Trigonal Sr3ZrTi2O9 from first principles

The starting structure is that of SrTiO3 (Pm-3m), with 1/3 of the Ti replaced by Zr in one ordered arrangement.

VASP relaxed the cell in LDA, with PBE PAW potentials (O, Ti_sv, Sr_sv, Zr_sv), a 520 eV cutoff, Gaussian smearing of 0.02 eV. That geometry also served for mBJ (VASP). A copy was also relaxed with the machine-learned potential SevenNet-0.

Computing times, on virtual CPUs of a shared server
Method | k-points | One run
LDA (VASP) | 5×5×4 | 4.1 min on 1 CPU
mBJ (VASP) | 5×5×4 | 16 min on 2 CPUs
SevenNet-0 | n/a | under 1 s on 1 CPU
One run is the wall time to compute the 15-atom cell from scratch, at fixed geometry with those k-points, plus any analysis of its bands, orbitals and charges, which differs between methods.

Property | Method and value
Band gap (eV) | LDA gives 2.17, mBJ gives 3.27
Formation energy (eV/atom) | LDA gives −3.615, SevenNet-0 gives −3.192
Volume per atom (Å³) | LDA gives 12.24, SevenNet-0 gives 13.06
Bulk modulus (GPa) | SevenNet-0 gives 158
Harmonic-mean electron mass (m_e) | LDA gives 0.551

In LDA the gap is indirect; the valence edge is mainly O p; the conduction edge is mainly Ti d.

A sample of this composition has been made, with a cell that fits Pm-3m (Rendón-Angeles et al., 2026).

At 0 K, SevenNet-0 finds it unstable, with imaginary vibration at the zone centre (down to 63i cm⁻¹).

data_Sr3ZrTi2O9
_symmetry_space_group_name_H-M 'P-3m1'
_symmetry_Int_Tables_number 164
_cell_length_a 5.567
_cell_length_b 5.567
_cell_length_c 6.84
_cell_angle_alpha 90
_cell_angle_beta 90
_cell_angle_gamma 120
loop_
_atom_site_label
_atom_site_fract_x
_atom_site_fract_y
_atom_site_fract_z
O1 0.3433 0.1717 0.1753
O2 0 0.5 0.5
Ti1 0.6667 0.3333 0.3393
Sr1 0.3333 0.6667 0.1754
Sr2 0 0 0.5
Zr1 0 0 0

Zr has 6 O at 2.04 Å; Ti has 6 O at 1.92 to 1.95 Å.